Relaxed structures: BaNiSi

In BaNiSi, a fraction x of the Ba atoms was replaced by Sr. Every composition used one cell of 12 atoms with 4 of these sites, and the atoms and the lattice relaxed.

BaNiSi (P4/nmm), relaxed in r2SCAN (our DFT code):
{"group": "P4/nmm", "origin": 2, "cell": {"a": 4.047, "c": 9.964}, "sites": [["Ba", "2c", 0.25, 0.25, 0.7184], ["Ni", "2a", 0.25, 0.75, 0], ["Si", "2c", 0.25, 0.25, 0.1049]]}

BaNiSi (P4/nmm), relaxed in PBEsol (our DFT code):
{"group": "P4/nmm", "origin": 2, "cell": {"a": 4.015, "c": 9.593}, "sites": [["Ba", "2c", 0.25, 0.25, 0.7139], ["Ni", "2a", 0.25, 0.75, 0], ["Si", "2c", 0.25, 0.25, 0.111]]}

BaNiSi (P4/nmm), relaxed in AM05 (VASP):
{"group": "P4/nmm", "origin": 2, "cell": {"a": 4.027, "c": 9.666}, "sites": [["Ba", "2c", 0.25, 0.25, 0.7173], ["Ni", "2a", 0.25, 0.75, 0], ["Si", "2c", 0.25, 0.25, 0.109]]}

BaNiSi (P4/nmm), relaxed in BEEF-vdW (VASP):
{"group": "P4/nmm", "origin": 2, "cell": {"a": 4.103, "c": 9.753}, "sites": [["Ba", "2c", 0.25, 0.25, 0.7163], ["Ni", "2a", 0.25, 0.75, 0], ["Si", "2c", 0.25, 0.25, 0.1096]]}

BaNiSi (P4/nmm), relaxed in HSE06 (our DFT code):
{"group": "P4/nmm", "origin": 2, "cell": {"a": 4.059, "c": 9.88}, "sites": [["Ba", "2c", 0.25, 0.25, 0.7185], ["Ni", "2a", 0.25, 0.75, 0], ["Si", "2c", 0.25, 0.25, 0.1023]]}

Ba3SrNi4Si4 (I4mm), relaxed in PBEsol (our DFT code):
{"group": "I4mm", "cell": {"a": 5.674, "c": 18.519}, "sites": [["Ba", "2a", 0, 0, 0.3988], ["Ba", "4b", 0, 0.5, 0.1026], ["Ni", "8c", 0.2479, 0.2479, 0.751], ["Si", "2a", 0, 0, 0.1954], ["Si", "2a", 0, 0, 0.691], ["Si", "4b", 0, 0.5, 0.3087], ["Sr", "2a", 0, 0, 0.8884]]}

Ba3SrNi4Si4 (I4mm), relaxed in BEEF-vdW (VASP):
{"group": "I4mm", "cell": {"a": 5.791, "c": 18.906}, "sites": [["Ba", "2a", 0, 0, 0.3974], ["Ba", "4b", 0, 0.5, 0.1042], ["Ni", "8c", 0.2483, 0.2483, 0.7509], ["Si", "2a", 0, 0, 0.196], ["Si", "2a", 0, 0, 0.692], ["Si", "4b", 0, 0.5, 0.3079], ["Sr", "2a", 0, 0, 0.8867]]}

BaSrNi2Si2 (Imma), relaxed in PBEsol (our DFT code):
{"group": "Imma", "cell": {"a": 5.662, "b": 5.671, "c": 17.89}, "sites": [["Ba", "4e", 0, 0.25, 0.0966], ["Ni", "8g", 0.25, 0.0044, 0.75], ["Si", "4e", 0, 0.25, 0.3076], ["Si", "4e", 0, 0.25, 0.8128], ["Sr", "4e", 0, 0.25, 0.6076]]}

BaSrNi2Si2 (Imma), relaxed in AM05 (VASP):
{"group": "Imma", "cell": {"a": 5.676, "b": 5.683, "c": 18.028}, "sites": [["Ba", "4e", 0, 0.25, 0.0981], ["Ni", "8g", 0.25, 0.0044, 0.75], ["Si", "4e", 0, 0.25, 0.3065], ["Si", "4e", 0, 0.25, 0.8117], ["Sr", "4e", 0, 0.25, 0.6089]]}

BaSrNi2Si2 (Imma), relaxed in BEEF-vdW (VASP):
{"group": "Imma", "cell": {"a": 5.771, "b": 5.783, "c": 18.256}, "sites": [["Ba", "4e", 0, 0.25, 0.402], ["Ni", "8g", 0.25, 0.0039, 0.75], ["Si", "4e", 0, 0.25, 0.1929], ["Si", "4e", 0, 0.25, 0.6879], ["Sr", "4e", 0, 0.25, 0.8906]]}

BaSrNi2Si2 (Imma), relaxed in HSE06 (our DFT code):
{"group": "Imma", "cell": {"a": 5.707, "b": 5.726, "c": 18.57}, "sites": [["Ba", "4e", 0, 0.25, 0.0998], ["Ni", "8g", 0.25, 0.0043, 0.75], ["Si", "4e", 0, 0.25, 0.3026], ["Si", "4e", 0, 0.25, 0.808], ["Sr", "4e", 0, 0.25, 0.6107]]}

BaSr3Ni4Si4 (I4mm), relaxed in PBEsol (our DFT code):
{"group": "I4mm", "cell": {"a": 5.656, "c": 17.434}, "sites": [["Ba", "2a", 0, 0, 0.0933], ["Ni", "8c", 0.2473, 0.2473, 0.7511], ["Si", "2a", 0, 0, 0.31], ["Si", "2a", 0, 0, 0.8165], ["Si", "4b", 0, 0.5, 0.1889], ["Sr", "2a", 0, 0, 0.6044], ["Sr", "4b", 0, 0.5, 0.3967]]}

BaSr3Ni4Si4 (I4mm), relaxed in BEEF-vdW (VASP):
{"group": "I4mm", "cell": {"a": 5.764, "c": 17.778}, "sites": [["Ba", "2a", 0, 0, 0.0944], ["Ni", "8c", 0.2477, 0.2477, 0.7511], ["Si", "2a", 0, 0, 0.3098], ["Si", "2a", 0, 0, 0.8158], ["Si", "4b", 0, 0.5, 0.1895], ["Sr", "2a", 0, 0, 0.6059], ["Sr", "4b", 0, 0.5, 0.3953]]}

SrNiSi (P4/nmm), relaxed in r2SCAN (our DFT code):
{"group": "P4/nmm", "origin": 2, "cell": {"a": 4.01, "c": 8.834}, "sites": [["Ni", "2a", 0.25, 0.75, 0], ["Si", "2c", 0.25, 0.25, 0.1218], ["Sr", "2c", 0.25, 0.25, 0.7048]]}

SrNiSi (P4/nmm), relaxed in PBEsol (our DFT code):
{"group": "P4/nmm", "origin": 2, "cell": {"a": 3.991, "c": 8.474}, "sites": [["Ni", "2a", 0.25, 0.75, 0], ["Si", "2c", 0.25, 0.25, 0.8709], ["Sr", "2c", 0.25, 0.25, 0.3008]]}

SrNiSi (P4/nmm), relaxed in BEEF-vdW (VASP):
{"group": "P4/nmm", "origin": 2, "cell": {"a": 4.065, "c": 8.653}, "sites": [["Ni", "2a", 0.25, 0.75, 0], ["Si", "2c", 0.25, 0.25, 0.1278], ["Sr", "2c", 0.25, 0.25, 0.7022]]}

SrNiSi (P4/nmm), relaxed in HSE06 (our DFT code):
{"group": "P4/nmm", "origin": 2, "cell": {"a": 4.021, "c": 8.795}, "sites": [["Ni", "2a", 0.25, 0.75, 0], ["Si", "2c", 0.25, 0.25, 0.1187], ["Sr", "2c", 0.25, 0.25, 0.7043]]}
